Relaxed structures: In2SeS

In a sheet of In2SeS, a fraction x of the In atoms was replaced by Ga. Every composition used one cell of 12 atoms with 6 of these sites, and the atoms and the in-plane lattice relaxed.

A sheet of In2SeS, relaxed in PBEsol (GPAW):
12
Lattice="10.33 0.0007 0 -0.7402 3.8392 0 0 0 18.4391" pbc="T T F"
Se 2.983 2.566 6.507
S 0.017 0.003 6.673
S 6.705 1.293 6.651
In 2.219 0.428 7.832
In 8.891 1.714 7.827
In 5.237 3.001 7.802
In 2.243 0.432 10.601
In 8.869 1.71 10.593
In 5.235 3 10.571
S 6.673 1.287 11.738
Se 0.013 0.003 11.93
Se 3.019 2.573 11.907

A sheet of In4Ga2Se3S3, relaxed in PBEsol (GPAW):
12
Lattice="10.136 0.0094 0 -0.7231 3.7503 0 0 0 18.268" pbc="T T F"
S 0.055 0.011 6.577
Se 2.999 2.523 6.57
S 6.47 1.247 6.678
In 8.715 1.68 7.744
Ga 5.13 2.934 7.714
In 2.175 0.419 7.914
In 5.147 2.937 10.325
Ga 2.165 0.417 10.53
In 8.738 1.685 10.495
S 6.525 1.258 11.596
Se 2.9 2.504 11.635
Se 0.121 0.023 11.834

A sheet of In2Ga4Se3S3, relaxed in PBEsol (GPAW):
12
Lattice="9.9243 0.0052 0 -0.7095 3.6797 0 0 0 18.0649" pbc="T T F"
S 0.119 0.023 6.624
S 6.367 1.228 6.564
Se 2.838 2.455 6.596
Ga 5.033 2.879 7.623
Ga 2.123 0.409 7.791
In 8.536 1.646 7.815
In 5.085 2.889 10.22
Ga 2.118 0.408 10.252
Ga 8.508 1.64 10.414
Se 0.045 0.009 11.536
S 6.488 1.251 11.506
Se 2.805 2.449 11.453

A sheet of InGa5Se3S3, relaxed in PBEsol (GPAW):
12
Lattice="9.8176 0.0031 0 -0.7026 3.6441 0 0 0 17.9634" pbc="T T F"
S 0.123 0.024 6.52
S 6.276 1.21 6.619
Se 2.84 2.437 6.577
Ga 2.089 0.403 7.734
Ga 4.975 2.849 7.721
In 8.48 1.635 7.756
Ga 2.098 0.405 10.189
Ga 4.999 2.854 10.172
Ga 8.425 1.624 10.342
S 6.315 1.218 11.283
Se 2.866 2.442 11.349
Se 0.038 0.007 11.52

A sheet of Ga2SeS, relaxed in PBEsol (GPAW):
12
Lattice="9.7006 -0.0003 0 -0.6955 3.6072 0 0 0 17.8618" pbc="T T F"
Se 2.801 2.411 6.49
S 0.011 0.002 6.637
S 6.3 1.215 6.614
Ga 2.075 0.4 7.705
Ga 8.348 1.609 7.703
Ga 4.928 2.821 7.679
Ga 2.103 0.405 10.15
Ga 8.322 1.604 10.146
Ga 4.926 2.82 10.124
S 6.268 1.208 11.202
Se 2.837 2.418 11.348
Se 0.008 0.002 11.377
